Relaxed structures from a DFT study of Ge on Te's site in As2Te3 (C2/m)

They can include metastable forms and reference structures, such as a clean host or a free molecule. Learned potentials proposed many of the starting structures, and made any amorphous part.

A periodic cell (As20GeTe29, charge +1, net moment 1 μB), relaxed in HSE06:
50
Lattice="-0.8559 0 9.9521 7.3066 -10.0542 0.0239 7.3066 10.0542 0.0239" pbc="T T T"
Te 5.344 -6.034 0.348
Te 5.344 6.035 0.349
Te 5.366 -2.002 0.423
Te 12.507 0 0.356
Te 5.366 2.002 0.421
As 10.136 -4.064 1.387
As 2.874 -2.031 1.433
As 10.108 -0.002 1.419
As 2.873 2.031 1.431
As 10.137 4.06 1.389
Te 7.439 -8.046 2.651
Te 7.439 8.044 2.653
Te 7.505 -4.016 2.8
Te 7.508 4.014 2.799
Te 3.608 -4.03 3.312
Te 11.026 -2.039 3.341
Te 11.028 2.036 3.345
Te 3.607 4.029 3.311
Te 3.519 -0.002 3.415
Te 7.356 -0.003 3.578
As 1.042 -0.001 4.148
As 8.44 -6.082 4.174
As 8.442 6.079 4.177
As 8.711 -2.24 4.442
As 8.712 2.236 4.441
As 5.321 -2.149 5.708
As 5.328 2.149 5.709
As 5.326 -6.019 5.837
As 12.539 0.001 5.777
As 5.326 6.017 5.84
Ge 6.71 -0.002 6.267
Te 10.139 -4.121 6.609
Te 2.907 -1.973 6.602
Te 10.071 0 6.59
Te 2.913 1.971 6.6
Te 10.14 4.12 6.609
Te 6.231 -8.064 7.28
Te 6.307 -4.01 7.32
Te 6.311 4.009 7.323
Te 6.228 8.064 7.28
As 3.452 -0.001 8.536
As 10.788 -2.076 8.569
As 10.788 2.075 8.569
As 3.623 3.949 8.649
As 3.622 -3.95 8.652
Te 8.384 -6.063 9.616
Te 8.32 -2.016 9.618
Te 1.067 -0.002 9.587
Te 8.321 2.014 9.618
Te 8.385 6.059 9.62

A periodic cell (As20GeTe29), relaxed in HSE06:
50
Lattice="-0.8559 0 9.9521 7.3066 -10.0542 0.0239 7.3066 10.0542 0.0239" pbc="T T T"
Te 5.344 -6.022 0.334
Te 5.341 6.024 0.336
Te 5.339 -2.001 0.392
Te 12.502 0 0.38
Te 5.34 2.004 0.393
As 10.146 -4.061 1.41
As 2.873 -2.034 1.423
As 10.097 -0.003 1.429
As 2.873 2.034 1.424
As 10.151 4.056 1.413
Te 7.423 -8.058 2.679
Te 7.424 8.055 2.68
Te 7.495 -4.011 2.802
Te 7.504 4.007 2.81
Te 3.602 -4.018 3.334
Te 11.005 -2.03 3.336
Te 11.015 2.027 3.336
Te 3.598 4.018 3.335
Te 3.546 -0.001 3.405
Te 7.332 0.001 3.579
As 8.43 -6.08 4.178
As 1.071 -0.001 4.159
As 8.436 6.08 4.181
As 8.681 -2.232 4.436
As 8.694 2.229 4.442
As 5.33 -2.093 5.719
As 5.333 2.09 5.72
As 12.63 0 5.821
As 5.338 -6.005 5.853
As 5.343 6.002 5.856
Ge 6.759 -0.002 6.344
Te 10.133 0.001 6.538
Te 10.145 -4.084 6.592
Te 2.868 -1.991 6.557
Te 2.869 1.993 6.557
Te 10.141 4.084 6.592
Te 6.277 -8.04 7.309
Te 6.285 -3.981 7.336
Te 6.288 3.977 7.338
Te 6.276 8.039 7.312
As 3.47 0 8.449
As 3.59 -3.932 8.631
As 10.789 -2.076 8.563
As 10.787 2.072 8.561
As 3.587 3.931 8.628
Te 8.363 -6.058 9.624
Te 8.323 -2.025 9.603
Te 1.103 -0.002 9.562
Te 8.323 2.023 9.605
Te 8.366 6.053 9.629

A periodic cell (As20GeTe29, charge -1, net moment 1 μB), relaxed in HSE06:
50
Lattice="-0.8559 0 9.9521 7.3066 -10.0542 0.0239 7.3066 10.0542 0.0239" pbc="T T T"
Te 5.356 -6.017 0.346
Te 5.348 6.014 0.343
Te 5.419 -2.009 0.361
Te 12.612 -0.002 0.403
Te 5.41 2.015 0.357
As 2.816 -1.873 1.277
As 10.069 -0.002 1.337
As 2.811 1.869 1.273
As 10.198 -4.117 1.501
As 10.205 4.11 1.499
Te 7.374 0 2.581
Te 7.492 -8.018 2.838
Te 7.507 -4.121 2.794
Te 7.508 4.118 2.792
Te 7.496 8.008 2.829
Te 3.752 -4.041 3.318
Te 3.614 -0.005 3.324
Te 3.747 4.035 3.319
Te 10.835 -2.014 3.41
Te 10.838 2.012 3.416
As 8.351 -1.992 4.13
As 8.354 1.988 4.132
As 1.17 -0.005 4.21
As 8.654 -6.125 4.328
As 8.653 6.115 4.319
As 5.278 -6.026 5.766
As 12.509 -0.002 5.819
As 5.264 6.026 5.76
As 5.393 -1.943 5.924
As 5.381 1.94 5.916
Te 2.867 -2.023 6.53
Te 2.85 2.026 6.521
Te 10.107 -4.034 6.624
Te 10.056 0.002 6.646
Te 10.121 4.04 6.625
Te 6.233 -8.044 7.249
Te 6.227 8.036 7.247
Te 6.275 -4.032 7.273
Te 6.262 4.03 7.263
Ge 6.389 0.007 7.384
As 3.496 -4.032 8.467
As 3.484 4.032 8.458
As 10.831 -2.003 8.637
As 4.183 -0.001 8.638
As 10.838 1.997 8.636
Te 8.339 -6.05 9.601
Te 8.306 -2.008 9.621
Te 1.039 -0.005 9.579
Te 8.311 2.005 9.616
Te 8.347 6.041 9.597

A periodic cell (As20GeTe29, charge -2), relaxed in HSE06:
50
Lattice="-0.8559 0 9.9521 7.3066 -10.0542 0.0239 7.3066 10.0542 0.0239" pbc="T T T"
Te 5.333 -6.012 0.337
Te 5.433 -2.025 0.34
Te 5.43 2.024 0.34
Te 5.331 6.011 0.338
Te 12.586 -0.002 0.4
As 2.843 -1.873 1.263
As 2.839 1.87 1.261
As 10.054 0 1.358
As 10.183 -4.121 1.511
As 10.185 4.119 1.513
Te 7.379 0 2.653
Te 7.503 -8.01 2.833
Te 7.514 -4.128 2.838
Te 7.516 4.126 2.838
Te 7.506 8.005 2.834
Te 3.772 -4.029 3.326
Te 3.63 -0.002 3.332
Te 3.771 4.027 3.324
Te 10.849 -2.018 3.4
Te 10.85 2.014 3.402
As 8.368 -2.001 4.165
As 1.181 -0.002 4.189
As 8.368 1.997 4.166
As 8.696 -6.16 4.349
As 8.697 6.155 4.351
As 5.246 -6.017 5.756
As 12.447 -0.002 5.808
As 5.243 6.014 5.756
As 5.425 -1.91 5.904
As 5.424 1.908 5.904
Te 2.87 -2.019 6.476
Te 2.871 2.019 6.476
Te 10.083 -4.021 6.619
Te 9.991 -0.001 6.64
Te 10.086 4.017 6.62
Te 6.197 -8.049 7.228
Te 6.196 8.044 7.229
Te 6.257 -4.026 7.263
Te 6.254 4.022 7.264
Ge 6.432 -0.003 7.402
As 3.473 -4.007 8.428
As 3.471 4.004 8.429
As 10.797 -2.022 8.645
As 4.236 0 8.626
As 10.801 2.02 8.647
Te 8.342 -6.075 9.595
Te 1.097 -0.003 9.555
Te 8.345 6.07 9.596
Te 8.286 -2.032 9.65
Te 8.289 2.03 9.651

A periodic cell (As20GeTe29), relaxed in HSE06:
50
Lattice="-0.8559 0 9.9521 7.3066 -10.0542 0.0239 7.3066 10.0542 0.0239" pbc="T T T"
Te 5.361 -6.068 0.349
Te 5.437 -2.109 0.431
Te 12.686 0.002 0.437
Te 5.435 2.111 0.432
Te 5.361 6.071 0.35
As 10.08 0.001 1.356
As 9.959 -3.924 1.466
As 2.866 -2.138 1.453
As 2.868 2.131 1.458
As 9.96 3.923 1.462
Te 7.378 0.001 2.426
Te 7.445 -4.014 2.624
Te 7.445 4.019 2.623
Te 7.642 -8.021 2.888
Te 7.642 8.021 2.891
Te 3.732 -4.074 3.231
Te 3.729 4.077 3.232
Te 3.767 -0.001 3.267
Te 10.735 -1.983 3.434
Te 10.732 1.988 3.43
As 8.207 -1.943 4.043
As 8.203 1.949 4.043
As 1.372 0 4.279
As 8.818 -6.316 4.584
As 8.821 6.316 4.585
As 5.104 -1.926 5.733
As 5.102 1.929 5.73
As 5.417 -6.023 5.812
As 5.414 6.023 5.813
As 12.92 0 5.873
Te 2.574 -2.044 6.401
Te 2.573 2.046 6.402
Te 10.432 0.002 6.487
Te 10.219 -3.964 6.582
Te 10.223 3.967 6.578
Te 6.215 -3.908 7.188
Te 6.213 3.906 7.186
Te 6.457 -7.98 7.353
Ge 5.639 0.002 7.384
Te 6.459 7.979 7.35
As 3.512 -4.267 8.571
As 10.952 -1.942 8.622
As 10.952 1.94 8.62
As 3.508 4.269 8.576
As 3.744 0 9.051
Te 8.405 -1.94 9.484
Te 1.169 0.003 9.544
Te 8.403 1.941 9.484
Te 8.313 -5.941 9.64
Te 8.316 5.943 9.636

A periodic cell (As20GeTe29, charge +2), relaxed in DD-RSH-CAM:
50
Lattice="-0.8559 0 9.9521 7.3066 -10.0542 0.0239 7.3066 10.0542 0.0239" pbc="T T T"
Te 5.28 -6.061 0.313
Te 12.63 -0.036 0.433
Te 5.403 6.119 0.4
Te 5.539 -2.195 0.469
Te 5.736 2.311 0.787
As 10.151 -3.94 1.426
As 10.073 -0.05 1.435
As 2.987 2.215 1.41
As 9.953 3.878 1.383
As 2.966 -1.995 1.484
Te 7.619 -8.024 2.597
Te 7.372 -0.059 2.635
Te 7.435 -4.054 2.668
Te 7.416 4.032 2.733
Te 7.606 8.065 2.791
Te 3.715 -0.007 3.336
Te 3.648 4.058 3.318
Te 3.747 -4.099 3.383
Te 10.818 1.93 3.378
Te 10.826 -2.077 3.477
As 8.308 1.953 4.142
As 8.438 -6.047 4.176
As 8.324 -2.031 4.196
As 1.259 0.042 4.202
As 8.676 6.249 4.494
As 4.752 -2.174 5.43
As 5.256 -6.095 5.72
As 12.782 0.021 5.844
As 5.556 2.265 5.784
As 5.548 6.037 5.873
Te 2.31 -2.112 6.42
Te 3.026 1.923 6.421
Te 10.277 -0.04 6.535
Te 10.324 -4.113 6.607
Te 10.061 3.916 6.6
Ge 4.922 0.08 6.899
Te 6.077 -3.946 7.016
Te 6.308 -8.007 7.343
Te 6.368 8.083 7.405
Te 6.472 4.099 7.467
As 3.404 -4.28 8.476
As 10.88 -1.935 8.58
As 10.909 1.92 8.614
As 3.687 4.216 8.62
As 4.154 0.114 9.31
Te 1.578 -0.035 9.405
Te 8.343 -2.049 9.544
Te 8.455 -5.985 9.581
Te 8.331 1.868 9.588
Te 8.274 5.976 9.686

A periodic cell (As20GeTe29, charge +1, net moment 1 μB), relaxed in DD-RSH-CAM:
50
Lattice="-0.8559 0 9.9521 7.3066 -10.0542 0.0239 7.3066 10.0542 0.0239" pbc="T T T"
Te 5.361 -6.032 0.359
Te 5.371 -1.987 0.422
Te 12.524 0 0.361
Te 5.371 1.989 0.419
Te 5.361 6.033 0.361
As 10.123 -4.064 1.392
As 2.855 -2.029 1.437
As 10.11 -0.002 1.43
As 2.854 2.027 1.435
As 10.124 4.059 1.393
Te 7.428 -8.044 2.649
Te 7.428 8.042 2.65
Te 7.501 -4.004 2.792
Te 7.504 4.002 2.791
Te 3.619 -4.03 3.32
Te 11.05 -2.045 3.347
Te 3.618 4.027 3.319
Te 3.519 -0.003 3.433
Te 11.052 2.043 3.351
Te 7.361 -0.002 3.55
As 8.434 -6.076 4.181
As 1.031 -0.001 4.162
As 8.437 6.074 4.184
As 8.718 -2.236 4.449
As 8.719 2.232 4.447
As 5.331 -2.141 5.705
As 5.341 2.139 5.706
As 5.331 -6.015 5.831
As 12.534 0.001 5.758
As 5.33 6.012 5.833
Ge 6.736 -0.003 6.274
Te 10.124 -4.124 6.604
Te 2.893 -1.984 6.587
Te 10.052 0.001 6.583
Te 2.9 1.983 6.584
Te 10.125 4.125 6.603
Te 6.235 -8.065 7.277
Te 6.315 -4.008 7.335
Te 6.319 4.007 7.339
Te 6.231 8.064 7.277
As 3.444 0 8.536
As 3.633 -3.949 8.645
As 10.802 -2.073 8.569
As 10.803 2.073 8.569
As 3.634 3.949 8.642
Te 8.365 -6.063 9.606
Te 8.309 -2.014 9.617
Te 1.044 -0.003 9.585
Te 8.31 2.012 9.616
Te 8.366 6.058 9.608

A periodic cell (As20GeTe29), relaxed in DD-RSH-CAM:
50
Lattice="-0.8559 0 9.9521 7.3066 -10.0542 0.0239 7.3066 10.0542 0.0239" pbc="T T T"
Te 5.361 -6.019 0.343
Te 5.357 6.02 0.346
Te 5.344 -1.985 0.394
Te 12.515 0 0.382
Te 5.345 1.989 0.395
As 10.135 -4.058 1.413
As 2.857 -2.031 1.428
As 10.095 -0.004 1.442
As 2.857 2.03 1.43
As 10.141 4.054 1.416
Te 7.417 -8.055 2.673
Te 7.418 8.053 2.674
Te 7.496 -4.005 2.793
Te 7.506 4.001 2.801
Te 3.613 -4.018 3.342
Te 11.027 -2.034 3.343
Te 11.037 2.031 3.343
Te 3.607 4.017 3.343
Te 3.548 -0.001 3.42
Te 7.341 0.001 3.548
As 8.426 -6.079 4.188
As 1.061 -0.002 4.173
As 8.432 6.078 4.191
As 8.688 -2.231 4.444
As 8.701 2.228 4.45
As 5.331 -2.092 5.714
As 5.334 2.089 5.715
As 5.34 -6.003 5.844
As 12.629 0 5.804
As 5.345 6 5.848
Ge 6.768 -0.002 6.336
Te 2.851 -1.998 6.547
Te 10.117 0 6.53
Te 2.852 1.999 6.545
Te 10.133 -4.087 6.587
Te 10.128 4.087 6.588
Te 6.282 -8.04 7.308
Te 6.291 -3.981 7.349
Te 6.281 8.039 7.311
Te 6.295 3.977 7.351
As 3.464 0 8.465
As 3.599 -3.934 8.625
As 10.805 -2.073 8.561
As 10.803 2.069 8.559
As 3.596 3.933 8.621
Te 8.349 -6.058 9.617
Te 8.315 -2.023 9.599
Te 1.077 -0.002 9.567
Te 8.316 2.021 9.601
Te 8.351 6.053 9.62

A periodic cell (As20GeTe29, charge -1, net moment 1 μB), relaxed in DD-RSH-CAM:
50
Lattice="-0.8559 0 9.9521 7.3066 -10.0542 0.0239 7.3066 10.0542 0.0239" pbc="T T T"
Te 5.362 5.999 0.348
Te 5.369 -6.002 0.352
Te 5.426 -2.024 0.371
Te 12.626 -0.002 0.4
Te 5.416 2.033 0.369
As 2.799 -1.893 1.288
As 2.797 1.887 1.281
As 10.069 -0.004 1.354
As 10.168 -4.101 1.503
As 10.177 4.095 1.499
Te 7.365 0 2.58
Te 7.488 -8.012 2.828
Te 7.488 -4.125 2.797
Te 7.494 4.118 2.795
Te 7.489 8.002 2.821
Te 3.762 -4.028 3.324
Te 3.6 -0.004 3.324
Te 3.754 4.019 3.321
Te 10.846 -2.009 3.42
Te 10.846 2.008 3.426
As 8.34 -1.994 4.135
As 8.342 1.988 4.142
As 1.146 -0.005 4.218
As 8.661 6.131 4.343
As 8.659 -6.14 4.351
As 5.288 -6.021 5.742
As 5.275 6.021 5.737
As 12.512 -0.003 5.786
As 5.407 -1.917 5.907
As 5.394 1.916 5.9
Te 2.852 -2.01 6.525
Te 2.838 2.012 6.515
Te 10.106 -4.026 6.612
Te 10.12 4.032 6.613
Te 10.057 0.002 6.672
Te 6.224 -8.05 7.248
Te 6.219 8.041 7.247
Te 6.282 -4.023 7.277
Te 6.27 4.023 7.268
Ge 6.404 0.007 7.393
As 3.518 -4.031 8.465
As 3.506 4.031 8.458
As 10.844 -2.015 8.637
As 4.186 0.001 8.646
As 10.853 2.012 8.636
Te 8.329 -6.037 9.592
Te 8.299 -2.01 9.615
Te 1.063 -0.007 9.552
Te 8.305 2.006 9.612
Te 8.338 6.028 9.586

A periodic cell (As20GeTe29, charge -2), relaxed in DD-RSH-CAM:
50
Lattice="-0.8559 0 9.9521 7.3066 -10.0542 0.0239 7.3066 10.0542 0.0239" pbc="T T T"
Te 5.344 -6.003 0.339
Te 5.342 6.003 0.34
Te 5.445 -2.039 0.353
Te 12.602 -0.002 0.406
Te 5.442 2.039 0.354
As 2.829 -1.886 1.275
As 2.825 1.882 1.272
As 10.047 0 1.367
As 10.16 -4.111 1.507
As 10.162 4.109 1.509
Te 7.368 0 2.648
Te 7.498 -8.006 2.824
Te 7.512 -4.137 2.843
Te 7.514 4.135 2.843
Te 7.501 8 2.824
Te 3.787 -4.021 3.326
Te 3.624 -0.002 3.337
Te 3.785 4.018 3.324
Te 10.854 -2.014 3.407
Te 10.855 2.01 3.409
As 8.357 -2 4.176
As 1.162 -0.003 4.198
As 8.357 1.996 4.178
As 8.707 -6.175 4.371
As 8.709 6.17 4.373
As 5.247 -6.016 5.738
As 5.245 6.012 5.738
As 12.445 -0.002 5.793
As 5.436 -1.899 5.895
As 5.435 1.897 5.896
Te 2.862 -2 6.48
Te 2.862 2 6.479
Te 10.076 -4.019 6.607
Te 9.972 -0.001 6.641
Te 10.079 4.016 6.608
Te 6.198 -8.05 7.227
Te 6.197 8.045 7.228
Te 6.263 -4.023 7.266
Te 6.261 4.02 7.268
Ge 6.447 -0.003 7.407
As 3.492 -4.007 8.436
As 3.49 4.004 8.437
As 10.812 -2.021 8.635
As 4.227 0 8.634
As 10.815 2.019 8.637
Te 1.117 -0.004 9.526
Te 8.328 -6.067 9.587
Te 8.273 -2.035 9.64
Te 8.276 2.033 9.642
Te 8.331 6.063 9.586

A periodic cell (As20GeTe29), relaxed in DD-RSH-CAM:
50
Lattice="-0.8559 0 9.9521 7.3066 -10.0542 0.0239 7.3066 10.0542 0.0239" pbc="T T T"
Te 5.367 -6.049 0.353
Te 5.435 -2.121 0.424
Te 12.695 0.002 0.434
Te 5.434 2.122 0.427
Te 5.366 6.053 0.357
As 10.076 0.002 1.357
As 9.985 -3.948 1.469
As 2.831 -2.122 1.458
As 2.834 2.117 1.464
As 9.986 3.948 1.465
Te 7.365 0.001 2.413
Te 7.443 -4.028 2.647
Te 7.44 4.035 2.647
Te 7.631 -8.016 2.895
Te 7.633 8.014 2.897
Te 3.743 -4.079 3.247
Te 3.774 -0.001 3.274
Te 3.744 4.084 3.25
Te 10.726 -1.981 3.427
Te 10.725 1.985 3.426
As 8.195 -1.943 4.06
As 8.193 1.95 4.056
As 1.376 0 4.306
As 8.796 -6.27 4.572
As 8.798 6.268 4.574
As 5.117 -1.929 5.723
As 5.114 1.931 5.72
As 5.434 -6.013 5.795
As 5.432 6.013 5.795
As 12.967 0 5.891
Te 2.578 -2.048 6.394
Te 2.575 2.051 6.394
Te 10.458 0.002 6.463
Te 10.224 -3.96 6.553
Te 10.227 3.963 6.551
Te 6.226 -3.904 7.199
Te 6.223 3.902 7.198
Te 6.473 -7.962 7.368
Ge 5.632 0.001 7.382
Te 6.475 7.96 7.365
As 3.519 -4.228 8.556
As 10.956 -1.952 8.605
As 10.957 1.951 8.602
As 3.515 4.231 8.562
As 3.73 0.001 9.039
Te 8.386 -1.96 9.482
Te 8.386 1.96 9.481
Te 8.3 -5.95 9.633
Te 1.121 0.002 9.599
Te 8.301 5.951 9.625
